Relaxed structures: MnNi2

Films of MnNi2 with (110) faces were cut to different thicknesses. Each has the bulk's composition, and bare surfaces. The in-plane lattice was held at the bulk's, and all atoms relaxed.

MnNi2 (I4/mmm), spin-polarized, relaxed in PBE (Quantum ESPRESSO):
{"group": "I4/mmm", "cell": {"a": 2.63, "c": 10.207}, "sites": [["Mn", "2a", 0, 0, 0], ["Ni", "4e", 0, 0, 0.3319]]}

The (110) surface of MnNi2 (I4/mmm), 3.7 Å film, spin-polarized, relaxed in PBE (Quantum ESPRESSO):
6
Lattice="3.7188 0 0 -1.8594 5.104 0 0 0 14.8656" pbc="T T F"
Mn 1.859 0 6.36
Ni 0 1.682 6.645
Ni 1.859 3.422 6.645
Ni 1.859 1.682 8.221
Ni 0 3.422 8.221
Mn 0 0 8.505

The (110) surface of MnNi2 (I4/mmm), 5.6 Å film, spin-polarized, relaxed in PBE (Quantum ESPRESSO):
9
Lattice="3.7188 0 0 -1.8594 5.104 0 0 0 16.7312" pbc="T T F"
Mn 1.859 0 6.304
Ni 0 1.74 6.67
Ni 1.859 3.364 6.67
Mn 0 0 8.366
Ni 1.859 1.627 8.366
Ni 0 3.477 8.366
Ni 0 1.74 10.061
Ni 1.859 3.364 10.061
Mn 1.859 0 10.427

The (110) surface of MnNi2 (I4/mmm), 7.5 Å film, spin-polarized, relaxed in PBE (Quantum ESPRESSO):
12
Lattice="3.7188 0 0 -1.8594 5.104 0 0 0 18.5969" pbc="T T F"
Mn 1.859 0 6.302
Ni 0 1.75 6.664
Ni 1.859 3.354 6.664
Mn 0 0 8.319
Ni 1.859 1.67 8.384
Ni 0 3.434 8.384
Ni 0 1.67 10.213
Ni 1.859 3.434 10.213
Mn 1.859 0 10.277
Ni 1.859 1.75 11.933
Ni 0 3.354 11.933
Mn 0 0 12.295

The (110) surface of MnNi2 (I4/mmm), 9.3 Å film, spin-polarized, relaxed in PBE (Quantum ESPRESSO):
15
Lattice="3.7188 0 0 -1.8594 5.104 0 0 0 20.4625" pbc="T T F"
Mn 1.859 0 6.305
Ni 0 1.75 6.661
Ni 1.859 3.354 6.661
Mn 0 0 8.325
Ni 1.859 1.671 8.381
Ni 0 3.433 8.381
Mn 1.859 0 10.231
Ni 0 1.716 10.231
Ni 1.859 3.388 10.231
Mn 0 0 12.137
Ni 1.859 1.671 12.082
Ni 0 3.433 12.082
Ni 0 1.75 13.802
Ni 1.859 3.354 13.802
Mn 1.859 0 14.158
